Relaxed structures: Pd4Au3In2

One point defect at a time was put into Pd4Au3In2: Pd vacancy (next to 6 Au, 3 In and 3 Pd); In vacancy; Au vacancy (next to 3 Au, 3 In and 6 Pd). The perfect cell has 36 atoms. Its lattice was held, and the atoms relaxed.

Pd4Au3In2 (C2/m), relaxed in r2SCAN+D3(BJ)-ATM:
{"group": "C2/m", "cell": {"a": 8.465, "b": 4.215, "c": 8.545, "beta": 100.39}, "sites": [["Au", "2a", 0, 0, 0], ["Au", "4i", 0.1626, 0.5, 0.5538], ["In", "4i", 0.1696, 0.5, 0.2194], ["Pd", "4i", 0.0016, 0, 0.3265], ["Pd", "4i", 0.1674, 0.5, 0.8894]]}

A neutral Pd vacancy (next to 6 Au, 3 In and 3 Pd) in Pd4Au3In2 (C2/m), 36-atom cell, relaxed in r2SCAN:
35
Lattice="0 -8.4555 0 8.4881 0 0.0447 -1.5925 -4.2277 8.4275" pbc="T T T"
Au -0.007 -8.456 0.09
Au 8.482 -4.228 0.061
Pd 6.891 -6.33 0.947
Pd 6.891 -2.126 0.947
Pd 2.655 -8.455 0.962
Pd 2.631 -4.228 0.965
In 5.421 -8.455 1.884
In 1.054 -6.387 1.895
In 5.33 -4.228 1.866
In 1.054 -2.068 1.895
Pd 3.749 -6.348 2.771
Pd -0.508 -4.228 2.756
Pd 3.749 -2.107 2.771
Au 2.098 -8.455 3.746
Au 6.445 -6.408 3.745
Au 6.445 -2.048 3.745
Au 2.166 -4.228 3.779
Au 0.495 -10.573 4.688
Au 4.74 -8.456 4.672
Au 0.495 -6.338 4.688
Au 4.765 -4.228 4.684
Pd 3.146 -10.571 5.687
Pd 7.405 -8.455 5.747
Pd 3.146 -6.34 5.687
Pd 7.395 -4.228 5.728
In 5.804 -10.57 6.589
In 1.554 -8.456 6.597
In 5.804 -6.341 6.589
In 1.563 -4.228 6.619
Pd -0.016 -10.577 7.524
Pd 4.24 -8.455 7.485
Pd -0.016 -6.334 7.524
Pd 4.271 -4.228 7.516
Au 2.649 -10.57 8.446
Au 2.649 -6.341 8.446

A neutral Pd vacancy (next to 6 Au, 3 In and 3 Pd) in Pd4Au3In2 (C2/m), 36-atom cell, relaxed in PBEsol:
35
Lattice="0 -8.3834 0 8.4466 0 0.0228 -1.6061 -4.1917 8.3409" pbc="T T T"
Au 8.442 -4.192 0.037
Au -0.008 -8.383 0.075
Pd 2.646 -8.383 0.945
Pd 6.855 -6.272 0.909
Pd 6.855 -2.111 0.909
Pd 2.612 -4.192 0.952
In 5.296 -4.192 1.833
In 5.397 -8.383 1.854
In 1.036 -6.34 1.876
In 1.036 -2.043 1.876
Pd 3.717 -6.295 2.745
Pd -0.517 -4.192 2.736
Pd 3.717 -2.088 2.745
Au 2.083 -8.383 3.714
Au 6.403 -6.349 3.693
Au 2.141 -4.192 3.738
Au 6.403 -2.035 3.693
Au 0.482 -10.482 4.639
Au 4.706 -8.383 4.608
Au 0.482 -6.284 4.639
Au 4.729 -4.192 4.615
Pd 3.123 -10.481 5.607
Pd 3.123 -6.285 5.607
Pd 7.352 -4.192 5.631
Pd 7.361 -8.383 5.653
In 5.762 -10.481 6.498
In 1.533 -8.383 6.526
In 5.762 -6.286 6.498
In 1.54 -4.192 6.542
Pd -0.036 -10.486 7.448
Pd 4.201 -8.383 7.396
Pd -0.036 -6.281 7.448
Pd 4.223 -4.192 7.425
Au 2.613 -10.478 8.351
Au 2.613 -6.289 8.351

A neutral In vacancy in Pd4Au3In2 (C2/m), 36-atom cell, relaxed in r2SCAN:
35
Lattice="0 -8.4555 0 8.4881 0 0.0447 -1.5925 -4.2277 8.4275" pbc="T T T"
Pd 2.665 -8.455 0.971
Pd 6.882 -6.347 0.963
Pd 2.63 -4.228 0.95
Pd 6.882 -2.108 0.963
In 1.095 -6.344 1.847
In 5.308 -4.228 1.84
In 1.095 -2.111 1.847
In 5.342 -8.456 1.87
Pd -0.514 -4.228 2.734
Pd -0.47 -8.455 2.767
Pd 3.736 -6.357 2.782
Pd 3.736 -2.099 2.782
Au 6.413 -6.341 3.796
Au 2.139 -4.228 3.783
Au 6.413 -2.114 3.796
Au 2.141 -8.455 3.905
Au 0.512 -10.546 4.712
Au 4.742 -8.456 4.704
Au 0.512 -6.365 4.712
Au 4.734 -4.228 4.682
Pd 3.152 -10.565 5.703
Pd -1.069 -8.455 5.671
Pd 3.152 -6.346 5.703
Pd 7.402 -4.228 5.707
In 5.81 -10.566 6.615
In 5.81 -6.345 6.615
In 1.553 -4.228 6.612
Pd 0.018 -10.538 7.484
Pd 4.234 -8.456 7.497
Pd 0.018 -6.373 7.484
Pd 4.234 -4.228 7.522
Au 2.625 -10.524 8.414
Au 2.625 -6.387 8.414
Au -1.575 -4.228 8.419
Au 6.898 -8.455 8.452

A neutral In vacancy in Pd4Au3In2 (C2/m), 36-atom cell, relaxed in PBEsol:
35
Lattice="0 -8.3834 0 8.4466 0 0.0228 -1.6061 -4.1917 8.3409" pbc="T T T"
Pd 6.849 -6.293 0.934
Pd 2.62 -4.192 0.913
Pd 6.849 -2.091 0.934
Pd 2.647 -8.383 0.955
In 5.307 -8.383 1.838
In 1.084 -6.288 1.825
In 5.276 -4.192 1.813
In 1.084 -2.095 1.825
Pd -0.48 -8.383 2.749
Pd -0.523 -4.192 2.723
Pd 3.704 -6.302 2.759
Pd 3.704 -2.081 2.759
Au 6.371 -6.288 3.741
Au 2.121 -4.192 3.735
Au 6.371 -2.095 3.741
Au 2.121 -8.383 3.863
Au 4.713 -8.383 4.64
Au 4.698 -4.192 4.622
Au 0.498 -10.46 4.651
Au 0.498 -6.307 4.651
Pd 3.121 -10.468 5.626
Pd -1.057 -8.383 5.602
Pd 3.121 -6.299 5.626
Pd 7.357 -4.192 5.614
In 5.767 -10.473 6.528
In 5.767 -6.294 6.528
In 1.53 -4.192 6.536
Pd 0.003 -10.439 7.4
Pd 4.177 -8.383 7.406
Pd 0.003 -6.328 7.4
Pd 4.194 -4.192 7.431
Au 2.592 -10.44 8.322
Au 6.836 -8.383 8.344
Au 2.592 -6.327 8.322
Au -1.586 -4.192 8.329

A neutral Au vacancy (next to 3 Au, 3 In and 6 Pd) in Pd4Au3In2 (C2/m), 36-atom cell, relaxed in r2SCAN:
35
Lattice="0 -8.4555 0 8.4881 0 0.0447 -1.5925 -4.2277 8.4275" pbc="T T T"
Au 4.251 -6.335 0.045
Au 0.001 -4.228 0.009
Au 4.251 -2.121 0.045
Pd 2.656 -4.228 0.932
Pd 2.655 -8.456 0.979
Pd 6.904 -6.349 1.002
Pd 6.904 -2.107 1.002
In 5.326 -8.455 1.915
In 1.117 -6.353 1.85
In 5.324 -4.228 1.879
In 1.117 -2.103 1.85
Pd -0.457 -8.456 2.763
Pd 3.707 -6.351 2.809
Pd -0.524 -4.228 2.773
Pd 3.707 -2.105 2.809
Au 6.385 -6.387 3.834
Au 2.14 -4.228 3.797
Au 6.385 -2.068 3.834
Au 0.548 -10.481 4.614
Au 4.479 -8.456 4.617
Au 0.548 -6.43 4.614
Au 4.759 -4.228 4.697
Pd 3.155 -10.617 5.722
Pd 7.365 -8.456 5.705
Pd 3.155 -6.294 5.722
Pd -1.062 -4.228 5.663
In 1.604 -8.456 6.432
In 5.807 -10.579 6.633
In 5.807 -6.332 6.633
In 1.552 -4.228 6.622
Pd 0.032 -10.539 7.458
Pd 4.251 -8.456 7.492
Pd 0.032 -6.372 7.458
Pd 4.261 -4.228 7.571
Au -1.558 -4.228 8.424

A neutral Au vacancy (next to 3 Au, 3 In and 6 Pd) in Pd4Au3In2 (C2/m), 36-atom cell, relaxed in PBEsol:
35
Lattice="0 -8.3834 0 8.4466 0 0.0228 -1.6061 -4.1917 8.3409" pbc="T T T"
Au 4.23 -6.282 0.033
Au 0.001 -4.192 0.009
Au 4.23 -2.101 0.033
Pd 2.643 -4.192 0.905
Pd 2.643 -8.383 0.955
Pd 6.87 -6.293 0.969
Pd 6.87 -2.09 0.969
In 1.105 -6.3 1.83
In 1.105 -2.083 1.83
In 5.296 -8.383 1.881
In 5.29 -4.192 1.85
Pd -0.471 -8.383 2.745
Pd 3.677 -6.3 2.781
Pd -0.53 -4.192 2.756
Pd 3.677 -2.084 2.781
Au 2.123 -4.192 3.747
Au 6.343 -6.329 3.775
Au 6.343 -2.054 3.775
Au 0.528 -10.403 4.567
Au 4.466 -8.383 4.566
Au 0.528 -6.364 4.567
Au 4.723 -4.192 4.632
Pd 3.132 -10.526 5.642
Pd 7.319 -8.383 5.613
Pd 3.132 -6.24 5.642
Pd -1.07 -4.192 5.594
In 1.582 -8.383 6.352
In 5.763 -10.486 6.544
In 5.763 -6.281 6.544
In 1.527 -4.192 6.54
Pd 0.01 -10.449 7.383
Pd 4.207 -8.383 7.412
Pd 0.01 -6.317 7.383
Pd 4.218 -4.192 7.479
Au -1.574 -4.192 8.338

A neutral Au vacancy (next to 3 Au, 3 In and 6 Pd) in Pd4Au3In2 (C2/m), 36-atom cell, relaxed in r2SCAN+D3(BJ)-ATM:
35
Lattice="0 -8.4304 0 8.4648 0 0.0457 -1.587 -4.2152 8.3964" pbc="T T T"
Au 4.238 -6.318 0.048
Au 0.001 -4.215 0.008
Au 4.238 -2.113 0.048
Pd 2.65 -4.215 0.927
Pd 2.646 -8.43 0.983
Pd 6.886 -6.33 0.998
Pd 6.886 -2.101 0.998
In 1.113 -6.332 1.842
In 1.113 -2.099 1.842
In 5.313 -8.43 1.91
In 5.307 -4.215 1.875
Pd -0.451 -8.43 2.753
Pd 3.692 -6.335 2.805
Pd 7.941 -4.215 2.81
Pd 3.692 -2.095 2.805
Au 6.368 -6.369 3.819
Au 2.133 -4.215 3.783
Au 6.368 -2.061 3.819
Au 0.551 -10.446 4.596
Au 4.469 -8.43 4.604
Au 0.551 -6.415 4.596
Au 4.748 -4.215 4.681
Pd -1.054 -4.215 5.636
Pd 3.148 -10.586 5.701
Pd 7.344 -8.43 5.682
Pd 3.148 -6.274 5.701
In 1.602 -8.43 6.407
In 5.792 -10.548 6.607
In 5.792 -6.313 6.607
In 1.548 -4.215 6.6
Pd 0.033 -10.507 7.429
Pd 0.033 -6.354 7.429
Pd 4.239 -8.43 7.468
Pd 4.25 -4.215 7.543
Au -1.552 -4.215 8.39
